Orthorhombic HfZrTi2Se8 from first principles

This crystal was derived from ZrTiO4 (I-4m2; itself made from TiO2 by substitution) by replacing 50% of the Zr by Hf in an ordered pattern, then replacing O by Se.

Method
The geometry is from r2SCAN (VASP, 520 eV cutoff) under symmetry constraints. Single-point runs followed with the hybrid PBE0 (VASP). Values from PBEsol (VASP) and the machine-learned potential SevenNet-l3i5+D3(BJ) follow a separate relaxation.

Computing times, on virtual CPUs of a shared server
Method | k-points | One run
r2SCAN (VASP) | 4×4×4 | not given
r2SCAN (GPAW) | 4×4×4 | 10 min on 8 CPUs
PBEsol (VASP) | 4×4×4 | not given
r2SCAN+rVV10 (VASP) | 4×4×4 | not given
PBE0 (VASP) | 2×3×3 | not given
SevenNet-l3i5+D3(BJ) | n/a | under 1 s on 1 CPU
One run is the wall time to compute the 12-atom cell from scratch, at fixed geometry with those k-points, plus any analysis of its bands, orbitals and charges, which differs between methods.

The cell's proportions changed by 28% as it relaxed. A machine-learned potential finds that this structure, once disturbed, distorts and gains at least 15 meV per atom.

Structure
data_HfZrTi2Se8
_symmetry_space_group_name_H-M 'C222'
_symmetry_Int_Tables_number 21
_cell_length_a 7.373
_cell_length_b 11.034
_cell_length_c 7.374
_cell_angle_alpha 90
_cell_angle_beta 90
_cell_angle_gamma 90
loop_
_atom_site_label
_atom_site_fract_x
_atom_site_fract_y
_atom_site_fract_z
Se1 0.2508 0.5209 0.2483
Se2 0 0.2382 0
Se3 0 0.2595 0.5
Ti1 0.25 0.75 0.2499
Hf1 0 0 0
Zr1 0 0.5 0.5

Hf has 6 Se at 2.60 to 2.63 Å; Zr has 6 Se at 2.63 to 2.65 Å; Ti has 6 Se at 2.53 to 2.61 Å.

Properties
Method | Band gap (eV) | Formation energy (eV/atom) | Volume per atom (Å³) | Highest TO phonon at Γ (cm⁻¹)
r2SCAN | 0.00 | −1.238 | 25.00 | n/a
PBE0 | 0.74 | n/a | n/a | n/a
PBEsol | 0.00 | −1.037 | 23.40 | 267
SevenNet-l3i5+D3(BJ) | n/a | −1.049 | 22.26 | 265

It has no band gap in r2SCAN.

Stability
At 0 K, PBEsol finds it unstable, with imaginary vibration at the zone centre (down to 66i cm⁻¹).